Rb2V3O8 (P4bm)

The starting structure is Materials Project mp-510519.

VASP relaxed the atoms and the lattice in PBE+U, with PBE PAW potentials (O, V_pv, Rb_sv), a 520 eV cutoff, Gaussian smearing of 0.05 eV, U = 3.25 eV on V d and 3×3×4 k-points along the computed cell's own vectors. r2SCAN was run once at that geometry, with no U, from the same starting spins. The spins are collinear and spin–orbit coupling is left out, so no moment has an orbital part. An atom's moment is the part within a sphere round it, so the atoms' moments needn't add up to the cell's. In a test, such moments on V to Ni lay typically 0.2 to 0.4 μB from measured ordered moments. In a test, a search of spin orders like the one below ended with antiparallel spins for three in four known antiferromagnets, and with parallel ones for seven in eight ferromagnets.

Computing times, on virtual CPUs of a shared server
Method | k-points | Work | Runs | Total CPU time
PBE+U (VASP) | 3×3×4 | 1 cell of 26 atoms, relaxed | 4 | 88 min
r2SCAN (VASP) | 3×3×4 | 1 cell of 26 atoms, fixed geometry | 1 | 68 min
A total includes any relaxation, mostly from another method's geometry, and further runs for band edges, spin states, other properties or references, whose cells and meshes can differ.

The PBE+U formation energy is against the pure elements, each relaxed by the same method but with no U on V. It includes the fitted corrections of Wang et al. (2021) that the Materials Project uses: −0.687 eV for each O and −1.700 eV for each V. In a test on known compounds, such values lay typically 0.05 eV per atom from measured enthalpies, and over 0.18 in one case of ten. It doesn't show whether the crystal is stable against other compounds.

The crystal is tetragonal (P4bm). Its 26-atom cell in JSON:
{"lattice_angstrom": [[9.0545, 0.0, 0.0], [0.0, 9.0545, 0.0], [0.0, 0.0, 5.8027]], "species": ["O", "O", "O", "O", "O", "O", "O", "O", "O", "O", "O", "O", "O", "O", "O", "O", "V", "V", "V", "V", "V", "V", "Rb", "Rb", "Rb", "Rb"], "fractional": [[0.5, 0.5, 0.2486], [0.0, 0.0, 0.2486], [0.8073, 0.0853, 0.6329], [0.1927, 0.9147, 0.6329], [0.9147, 0.8073, 0.6329], [0.0853, 0.1927, 0.6329], [0.4147, 0.6927, 0.6329], [0.6927, 0.5853, 0.6329], [0.3073, 0.4147, 0.6329], [0.5853, 0.3073, 0.6329], [0.5, 0.0, 0.6399], [0.0, 0.5, 0.6399], [0.6303, 0.1303, 0.2392], [0.1303, 0.3697, 0.2392], [0.8697, 0.6303, 0.2392], [0.3697, 0.8697, 0.2392], [0.3663, 0.8663, 0.5264], [0.8663, 0.6337, 0.5264], [0.1337, 0.3663, 0.5264], [0.6337, 0.1337, 0.5264], [0.5, 0.5, 0.5318], [0.0, 0.0, 0.5318], [0.1705, 0.6705, 0.9997], [0.6705, 0.8295, 0.9997], [0.3295, 0.1705, 0.9997], [0.8295, 0.3295, 0.9997]]}

Spin moments in μB, in the same order of atoms:
PBE+U: −0.11 −0.11 −0.01 −0.01 −0.01 −0.01 −0.01 −0.01 −0.01 −0.01 0.00 0.00 0.00 0.00 0.00 0.00 0.05 0.05 0.05 0.05 1.02 1.02 0.00 0.00 0.00 0.00
r2SCAN: −0.12 −0.12 −0.01 −0.01 −0.01 −0.01 −0.01 −0.01 −0.01 −0.01 0.01 0.01 −0.01 −0.01 −0.01 −0.01 0.08 0.08 0.08 0.08 0.95 0.95 0.00 0.00 0.00 0.00

Net spin moment of the 26-atom cell: PBE+U gives 2.00 μB, r2SCAN gives 1.99 μB
Formation energy: PBE+U gives −2.456 eV/atom
Volume: PBE+U gives 18.30 Å³ per atom

In PBE+U the state given has parallel spins, and a gap at the computed k-points. Its spins started with sizes of 3 μB on V. The crystal was first relaxed from a start with parallel spins, and one other pattern of signs was then tried at that geometry. The first state is the one given. The other had antiparallel spins that cancel, and lay within 1 meV per atom of V of it, above or below. So small a difference leaves the true order open. The relaxation kept the symmetry of the atoms and their starting spins. Any distortions of under 0.02 Å were then averaged out.